Relaxed structures: V3BC3

In V3BC3, every V atom was replaced by Nb, Ta or W. Each began in the structure of V3BC3, and the atoms and the lattice relaxed within its symmetry.

V3BC3 (Imm2), unstable to distortion according to a learned potential, relaxed in r2SCAN (our DFT code):
{"group": "Imm2", "cell": {"a": 2.75, "b": 3.304, "c": 12.28}, "sites": [["B", "2a", 0, 0, 0.4343], ["C", "2a", 0, 0, 0.5671], ["C", "2b", 0, 0.5, 0.1397], ["C", "2b", 0, 0.5, 0.8629], ["V", "2a", 0, 0, 0.9996], ["V", "2b", 0, 0.5, 0.3138], ["V", "2b", 0, 0.5, 0.6825]]}

V3BC3 (Imm2), unstable to distortion according to a learned potential, relaxed in PBEsol (our DFT code):
{"group": "Imm2", "cell": {"a": 2.78, "b": 3.183, "c": 12.339}, "sites": [["B", "2a", 0, 0, 0.4344], ["C", "2a", 0, 0, 0.5667], ["C", "2b", 0, 0.5, 0.1408], ["C", "2b", 0, 0.5, 0.8617], ["V", "2a", 0, 0, 0.0012], ["V", "2b", 0, 0.5, 0.3133], ["V", "2b", 0, 0.5, 0.6819]]}

V3BC3 (Imm2), unstable to distortion according to a learned potential, relaxed in BEEF-vdW (VASP):
{"group": "Imm2", "cell": {"a": 2.775, "b": 3.275, "c": 12.383}, "sites": [["B", "2a", 0, 0, 0.4345], ["C", "2a", 0, 0, 0.5667], ["C", "2b", 0, 0.5, 0.1397], ["C", "2b", 0, 0.5, 0.863], ["V", "2a", 0, 0, 0.0002], ["V", "2b", 0, 0.5, 0.3134], ["V", "2b", 0, 0.5, 0.6825]]}

V3BC3 (Imm2), unstable to distortion according to a learned potential, relaxed in HSE06 (our DFT code):
{"group": "Imm2", "cell": {"a": 2.68, "b": 3.444, "c": 12.028}, "sites": [["B", "2a", 0, 0, 0.4337], ["C", "2a", 0, 0, 0.5699], ["C", "2b", 0, 0.5, 0.1404], ["C", "2b", 0, 0.5, 0.8613], ["V", "2a", 0, 0, 0.9964], ["V", "2b", 0, 0.5, 0.3164], ["V", "2b", 0, 0.5, 0.682]]}

Nb3BC3 (Imm2), relaxed in PBEsol (our DFT code):
{"group": "Imm2", "cell": {"a": 2.997, "b": 3.071, "c": 15.761}, "sites": [["B", "2a", 0, 0, 0.4308], ["C", "2a", 0, 0, 0.5387], ["C", "2b", 0, 0.5, 0.1878], ["C", "2b", 0, 0.5, 0.8802], ["Nb", "2a", 0, 0, 0.9921], ["Nb", "2b", 0, 0.5, 0.3178], ["Nb", "2b", 0, 0.5, 0.6527]]}

Nb3BC3 (Imm2), relaxed in BEEF-vdW (VASP):
{"group": "Imm2", "cell": {"a": 3.012, "b": 3.101, "c": 15.933}, "sites": [["B", "2a", 0, 0, 0.4309], ["C", "2a", 0, 0, 0.5381], ["C", "2b", 0, 0.5, 0.1887], ["C", "2b", 0, 0.5, 0.8806], ["Nb", "2a", 0, 0, 0.9919], ["Nb", "2b", 0, 0.5, 0.3176], ["Nb", "2b", 0, 0.5, 0.6522]]}

Nb3BC3 (Imm2), relaxed in HSE06 (our DFT code):
{"group": "Imm2", "cell": {"a": 2.982, "b": 3.071, "c": 15.932}, "sites": [["B", "2a", 0, 0, 0.4307], ["C", "2a", 0, 0, 0.538], ["C", "2b", 0, 0.5, 0.1901], ["C", "2b", 0, 0.5, 0.8816], ["Nb", "2a", 0, 0, 0.9919], ["Nb", "2b", 0, 0.5, 0.3171], ["Nb", "2b", 0, 0.5, 0.6507]]}

Ta3BC3 (Imm2), relaxed in PBEsol (our DFT code):
{"group": "Imm2", "cell": {"a": 2.977, "b": 3.061, "c": 15.897}, "sites": [["B", "2a", 0, 0, 0.4309], ["C", "2a", 0, 0, 0.5391], ["C", "2b", 0, 0.5, 0.1887], ["C", "2b", 0, 0.5, 0.8801], ["Ta", "2a", 0, 0, 0.9921], ["Ta", "2b", 0, 0.5, 0.3176], ["Ta", "2b", 0, 0.5, 0.6515]]}

Ta3BC3 (Imm2), relaxed in BEEF-vdW (VASP):
{"group": "Imm2", "cell": {"a": 2.995, "b": 3.091, "c": 16.094}, "sites": [["B", "2a", 0, 0, 0.4311], ["C", "2a", 0, 0, 0.5387], ["C", "2b", 0, 0.5, 0.1895], ["C", "2b", 0, 0.5, 0.8806], ["Ta", "2a", 0, 0, 0.992], ["Ta", "2b", 0, 0.5, 0.3174], ["Ta", "2b", 0, 0.5, 0.6508]]}

Ta3BC3 (Imm2), relaxed in HSE06 (our DFT code):
{"group": "Imm2", "cell": {"a": 2.975, "b": 3.063, "c": 16.037}, "sites": [["B", "2a", 0, 0, 0.431], ["C", "2a", 0, 0, 0.5383], ["C", "2b", 0, 0.5, 0.1904], ["C", "2b", 0, 0.5, 0.8814], ["Ta", "2a", 0, 0, 0.992], ["Ta", "2b", 0, 0.5, 0.3173], ["Ta", "2b", 0, 0.5, 0.6498]]}

W3BC3 (Imm2), unstable to distortion according to a learned potential, relaxed in PBEsol (our DFT code):
{"group": "Imm2", "cell": {"a": 2.665, "b": 4.121, "c": 12.578}, "sites": [["B", "2a", 0, 0, 0.4396], ["C", "2a", 0, 0, 0.5657], ["C", "2b", 0, 0.5, 0.1273], ["C", "2b", 0, 0.5, 0.8744], ["W", "2a", 0, 0, 0.9938], ["W", "2b", 0, 0.5, 0.2985], ["W", "2b", 0, 0.5, 0.7008]]}

W3BC3 (Imm2), unstable to distortion according to a learned potential, relaxed in BEEF-vdW (VASP):
{"group": "Imm2", "cell": {"a": 2.669, "b": 4.246, "c": 12.704}, "sites": [["B", "2a", 0, 0, 0.44], ["C", "2a", 0, 0, 0.5646], ["C", "2b", 0, 0.5, 0.1256], ["C", "2b", 0, 0.5, 0.8762], ["W", "2a", 0, 0, 0.9941], ["W", "2b", 0, 0.5, 0.297], ["W", "2b", 0, 0.5, 0.7026]]}

W3BC3 (Imm2), unstable to distortion according to a learned potential, relaxed in HSE06 (our DFT code):
{"group": "Imm2", "cell": {"a": 2.66, "b": 4.139, "c": 12.626}, "sites": [["B", "2a", 0, 0, 0.44], ["C", "2a", 0, 0, 0.5646], ["C", "2b", 0, 0.5, 0.1257], ["C", "2b", 0, 0.5, 0.8761], ["W", "2a", 0, 0, 0.9939], ["W", "2b", 0, 0.5, 0.2973], ["W", "2b", 0, 0.5, 0.7025]]}

W3BC3 (Imm2), held on the lattice of V3BC3, relaxed in r2SCAN (our DFT code):
{"group": "Imm2", "cell": {"a": 2.749, "b": 3.306, "c": 12.277}, "sites": [["B", "2a", 0, 0, 0.4367], ["C", "2a", 0, 0, 0.5669], ["C", "2b", 0, 0.5, 0.1393], ["C", "2b", 0, 0.5, 0.8665], ["W", "2a", 0, 0, 0.9962], ["W", "2b", 0, 0.5, 0.3119], ["W", "2b", 0, 0.5, 0.6826]]}

W3BC3 (Imm2), held on the lattice of V3BC3, relaxed in PBEsol (our DFT code):
{"group": "Imm2", "cell": {"a": 2.78, "b": 3.183, "c": 12.338}, "sites": [["B", "2a", 0, 0, 0.4358], ["C", "2a", 0, 0, 0.5644], ["C", "2b", 0, 0.5, 0.1423], ["C", "2b", 0, 0.5, 0.8661], ["W", "2a", 0, 0, 0.9979], ["W", "2b", 0, 0.5, 0.3132], ["W", "2b", 0, 0.5, 0.6802]]}

W3BC3 (Imm2), held on the lattice of V3BC3, relaxed in BEEF-vdW (VASP):
{"group": "Imm2", "cell": {"a": 2.775, "b": 3.275, "c": 12.384}, "sites": [["B", "2a", 0, 0, 0.4364], ["C", "2a", 0, 0, 0.5657], ["C", "2b", 0, 0.5, 0.1403], ["C", "2b", 0, 0.5, 0.8666], ["W", "2a", 0, 0, 0.9969], ["W", "2b", 0, 0.5, 0.3124], ["W", "2b", 0, 0.5, 0.6817]]}

W3BC3 (Imm2), held on the lattice of V3BC3, relaxed in HSE06 (our DFT code):
{"group": "Imm2", "cell": {"a": 2.68, "b": 3.445, "c": 12.023}, "sites": [["B", "2a", 0, 0, 0.4363], ["C", "2a", 0, 0, 0.5664], ["C", "2b", 0, 0.5, 0.1355], ["C", "2b", 0, 0.5, 0.867], ["W", "2a", 0, 0, 0.9973], ["W", "2b", 0, 0.5, 0.3082], ["W", "2b", 0, 0.5, 0.6892]]}
